Relaxed structures: HfTi3Si2C6

In HfTi3Si2C6, every Ti atom was replaced by V or Nb. Each began in the structure of HfTi3Si2C6, and the atoms and the lattice relaxed within its symmetry.

HfTi3Si2C6 (P3m1), relaxed in WC (GPAW):
{"group": "P3m1", "cell": {"a": 3.275, "c": 16.134}, "sites": [["C", "1a", 0, 0, 0.2084], ["C", "1a", 0, 0, 0.5307], ["C", "1b", "1/3", "2/3", 0.3609], ["C", "1b", "1/3", "2/3", 0.8881], ["C", "1c", "2/3", "1/3", 0.0361], ["C", "1c", "2/3", "1/3", 0.7223], ["Hf", "1a", 0, 0, 0.667], ["Si", "1a", 0, 0, 0.3272], ["Si", "1b", "1/3", "2/3", 0.0033], ["Ti", "1b", "1/3", "2/3", 0.4895], ["Ti", "1c", "2/3", "1/3", 0.1646], ["Ti", "1c", "2/3", "1/3", 0.848]]}

HfTi3Si2C6 (P3m1), relaxed in SOGGA11 (VASP):
{"group": "P3m1", "cell": {"a": 3.295, "c": 16.215}, "sites": [["C", "1a", 0, 0, 0.2088], ["C", "1a", 0, 0, 0.531], ["C", "1b", "1/3", "2/3", 0.3592], ["C", "1b", "1/3", "2/3", 0.8895], ["C", "1c", "2/3", "1/3", 0.0354], ["C", "1c", "2/3", "1/3", 0.7228], ["Hf", "1a", 0, 0, 0.6681], ["Si", "1a", 0, 0, 0.3261], ["Si", "1b", "1/3", "2/3", 0.0034], ["Ti", "1b", "1/3", "2/3", 0.4882], ["Ti", "1c", "2/3", "1/3", 0.1645], ["Ti", "1c", "2/3", "1/3", 0.8493]]}

HfTi3Si2C6 (P3m1), relaxed in HSE06 (our DFT code):
{"group": "P3m1", "cell": {"a": 3.281, "c": 16.127}, "sites": [["C", "1a", 0, 0, 0.2081], ["C", "1a", 0, 0, 0.5307], ["C", "1b", "1/3", "2/3", 0.3607], ["C", "1b", "1/3", "2/3", 0.888], ["C", "1c", "2/3", "1/3", 0.0366], ["C", "1c", "2/3", "1/3", 0.7223], ["Hf", "1a", 0, 0, 0.6679], ["Si", "1a", 0, 0, 0.3265], ["Si", "1b", "1/3", "2/3", 0.0029], ["Ti", "1b", "1/3", "2/3", 0.489], ["Ti", "1c", "2/3", "1/3", 0.1649], ["Ti", "1c", "2/3", "1/3", 0.8485]]}

HfTi3Si2C6 (P3m1), relaxed in optB88-vdW (CP2K):
{"group": "P3m1", "cell": {"a": 3.286, "c": 16.234}, "sites": [["C", "1a", 0, 0, 0.2092], ["C", "1a", 0, 0, 0.5317], ["C", "1b", "1/3", "2/3", 0.3614], ["C", "1b", "1/3", "2/3", 0.8881], ["C", "1c", "2/3", "1/3", 0.0362], ["C", "1c", "2/3", "1/3", 0.7209], ["Hf", "1a", 0, 0, 0.6672], ["Si", "1a", 0, 0, 0.3273], ["Si", "1b", "1/3", "2/3", 0.0029], ["Ti", "1b", "1/3", "2/3", 0.4901], ["Ti", "1c", "2/3", "1/3", 0.1647], ["Ti", "1c", "2/3", "1/3", 0.8465]]}

HfV3Si2C6 (P3m1), relaxed in PBEsol (our DFT code):
{"group": "P3m1", "cell": {"a": 3.176, "c": 15.924}, "sites": [["C", "1a", 0, 0, 0.2072], ["C", "1a", 0, 0, 0.5254], ["C", "1b", "1/3", "2/3", 0.3632], ["C", "1b", "1/3", "2/3", 0.8859], ["C", "1c", "2/3", "1/3", 0.0395], ["C", "1c", "2/3", "1/3", 0.7282], ["Hf", "1a", 0, 0, 0.6637], ["Si", "1a", 0, 0, 0.3291], ["Si", "1b", "1/3", "2/3", 0.0052], ["V", "1b", "1/3", "2/3", 0.4898], ["V", "1c", "2/3", "1/3", 0.1654], ["V", "1c", "2/3", "1/3", 0.8437]]}

HfV3Si2C6 (P3m1), relaxed in SOGGA11 (VASP):
{"group": "P3m1", "cell": {"a": 3.207, "c": 16.03}, "sites": [["C", "1a", 0, 0, 0.2079], ["C", "1a", 0, 0, 0.5264], ["C", "1b", "1/3", "2/3", 0.3615], ["C", "1b", "1/3", "2/3", 0.8868], ["C", "1c", "2/3", "1/3", 0.0381], ["C", "1c", "2/3", "1/3", 0.7284], ["Hf", "1a", 0, 0, 0.6652], ["Si", "1a", 0, 0, 0.3282], ["Si", "1b", "1/3", "2/3", 0.0048], ["V", "1b", "1/3", "2/3", 0.4889], ["V", "1c", "2/3", "1/3", 0.1656], ["V", "1c", "2/3", "1/3", 0.8445]]}

HfV3Si2C6 (P3m1), relaxed in HSE06 (our DFT code):
{"group": "P3m1", "cell": {"a": 3.179, "c": 15.918}, "sites": [["C", "1a", 0, 0, 0.2071], ["C", "1a", 0, 0, 0.5242], ["C", "1b", "1/3", "2/3", 0.3631], ["C", "1b", "1/3", "2/3", 0.8858], ["C", "1c", "2/3", "1/3", 0.0398], ["C", "1c", "2/3", "1/3", 0.729], ["Hf", "1a", 0, 0, 0.664], ["Si", "1a", 0, 0, 0.3293], ["Si", "1b", "1/3", "2/3", 0.0053], ["V", "1b", "1/3", "2/3", 0.4904], ["V", "1c", "2/3", "1/3", 0.1657], ["V", "1c", "2/3", "1/3", 0.8426]]}

HfV3Si2C6 (P3m1), relaxed in optB88-vdW (CP2K):
{"group": "P3m1", "cell": {"a": 3.197, "c": 16.065}, "sites": [["C", "1a", 0, 0, 0.208], ["C", "1a", 0, 0, 0.5266], ["C", "1b", "1/3", "2/3", 0.3631], ["C", "1b", "1/3", "2/3", 0.8861], ["C", "1c", "2/3", "1/3", 0.0389], ["C", "1c", "2/3", "1/3", 0.7268], ["Hf", "1a", 0, 0, 0.6644], ["Si", "1a", 0, 0, 0.3292], ["Si", "1b", "1/3", "2/3", 0.0046], ["V", "1b", "1/3", "2/3", 0.4906], ["V", "1c", "2/3", "1/3", 0.1654], ["V", "1c", "2/3", "1/3", 0.8426]]}

HfNb3Si2C6 (P3m1), relaxed in WC (GPAW):
{"group": "P3m1", "cell": {"a": 3.288, "c": 16.691}, "sites": [["C", "1a", 0, 0, 0.212], ["C", "1a", 0, 0, 0.5334], ["C", "1b", "1/3", "2/3", 0.3603], ["C", "1b", "1/3", "2/3", 0.8898], ["C", "1c", "2/3", "1/3", 0.0342], ["C", "1c", "2/3", "1/3", 0.7225], ["Hf", "1a", 0, 0, 0.6657], ["Nb", "1b", "1/3", "2/3", 0.4907], ["Nb", "1c", "2/3", "1/3", 0.164], ["Nb", "1c", "2/3", "1/3", 0.8414], ["Si", "1a", 0, 0, 0.3284], ["Si", "1b", "1/3", "2/3", 0.0037]]}

HfNb3Si2C6 (P3m1), relaxed in SOGGA11 (VASP):
{"group": "P3m1", "cell": {"a": 3.31, "c": 16.635}, "sites": [["C", "1a", 0, 0, 0.2111], ["C", "1a", 0, 0, 0.5327], ["C", "1b", "1/3", "2/3", 0.3593], ["C", "1b", "1/3", "2/3", 0.8899], ["C", "1c", "2/3", "1/3", 0.0336], ["C", "1c", "2/3", "1/3", 0.7235], ["Hf", "1a", 0, 0, 0.667], ["Nb", "1b", "1/3", "2/3", 0.4903], ["Nb", "1c", "2/3", "1/3", 0.1647], ["Nb", "1c", "2/3", "1/3", 0.8436], ["Si", "1a", 0, 0, 0.327], ["Si", "1b", "1/3", "2/3", 0.0034]]}

HfNb3Si2C6 (P3m1), relaxed in HSE06 (our DFT code):
{"group": "P3m1", "cell": {"a": 3.298, "c": 16.652}, "sites": [["C", "1a", 0, 0, 0.2118], ["C", "1a", 0, 0, 0.5332], ["C", "1b", "1/3", "2/3", 0.3602], ["C", "1b", "1/3", "2/3", 0.8893], ["C", "1c", "2/3", "1/3", 0.0334], ["C", "1c", "2/3", "1/3", 0.7228], ["Hf", "1a", 0, 0, 0.6665], ["Nb", "1b", "1/3", "2/3", 0.4913], ["Nb", "1c", "2/3", "1/3", 0.1644], ["Nb", "1c", "2/3", "1/3", 0.8417], ["Si", "1a", 0, 0, 0.3281], ["Si", "1b", "1/3", "2/3", 0.0036]]}

HfNb3Si2C6 (P3m1), relaxed in optB88-vdW (CP2K):
{"group": "P3m1", "cell": {"a": 3.307, "c": 16.831}, "sites": [["C", "1a", 0, 0, 0.2129], ["C", "1a", 0, 0, 0.535], ["C", "1b", "1/3", "2/3", 0.3606], ["C", "1b", "1/3", "2/3", 0.8898], ["C", "1c", "2/3", "1/3", 0.034], ["C", "1c", "2/3", "1/3", 0.7205], ["Hf", "1a", 0, 0, 0.6663], ["Nb", "1b", "1/3", "2/3", 0.4914], ["Nb", "1c", "2/3", "1/3", 0.1643], ["Nb", "1c", "2/3", "1/3", 0.84], ["Si", "1a", 0, 0, 0.3285], ["Si", "1b", "1/3", "2/3", 0.0028]]}

HfNb3Si2C6 (P3m1), held on the lattice of HfTi3Si2C6, relaxed in SOGGA11 (VASP):
{"group": "P3m1", "cell": {"a": 3.295, "c": 16.215}, "sites": [["C", "1a", 0, 0, 0.2105], ["C", "1a", 0, 0, 0.5322], ["C", "1b", "1/3", "2/3", 0.3585], ["C", "1b", "1/3", "2/3", 0.8899], ["C", "1c", "2/3", "1/3", 0.0319], ["C", "1c", "2/3", "1/3", 0.7236], ["Hf", "1a", 0, 0, 0.6675], ["Nb", "1b", "1/3", "2/3", 0.4904], ["Nb", "1c", "2/3", "1/3", 0.1645], ["Nb", "1c", "2/3", "1/3", 0.8454], ["Si", "1a", 0, 0, 0.3272], ["Si", "1b", "1/3", "2/3", 0.0046]]}

HfNb3Si2C6 (P3m1), held on the lattice of HfTi3Si2C6, relaxed in HSE06 (our DFT code):
{"group": "P3m1", "cell": {"a": 3.281, "c": 16.128}, "sites": [["C", "1a", 0, 0, 0.2109], ["C", "1a", 0, 0, 0.5326], ["C", "1b", "1/3", "2/3", 0.3593], ["C", "1b", "1/3", "2/3", 0.8892], ["C", "1c", "2/3", "1/3", 0.031], ["C", "1c", "2/3", "1/3", 0.7231], ["Hf", "1a", 0, 0, 0.6673], ["Nb", "1b", "1/3", "2/3", 0.4915], ["Nb", "1c", "2/3", "1/3", 0.1639], ["Nb", "1c", "2/3", "1/3", 0.8442], ["Si", "1a", 0, 0, 0.3283], ["Si", "1b", "1/3", "2/3", 0.0049]]}

HfNb3Si2C6 (P3m1), held on the lattice of HfTi3Si2C6, relaxed in optB88-vdW (CP2K):
{"group": "P3m1", "cell": {"a": 3.286, "c": 16.234}, "sites": [["C", "1a", 0, 0, 0.2122], ["C", "1a", 0, 0, 0.5342], ["C", "1b", "1/3", "2/3", 0.3596], ["C", "1b", "1/3", "2/3", 0.8898], ["C", "1c", "2/3", "1/3", 0.032], ["C", "1c", "2/3", "1/3", 0.7205], ["Hf", "1a", 0, 0, 0.6669], ["Nb", "1b", "1/3", "2/3", 0.4915], ["Nb", "1c", "2/3", "1/3", 0.1642], ["Nb", "1c", "2/3", "1/3", 0.8423], ["Si", "1a", 0, 0, 0.3287], ["Si", "1b", "1/3", "2/3", 0.0043]]}
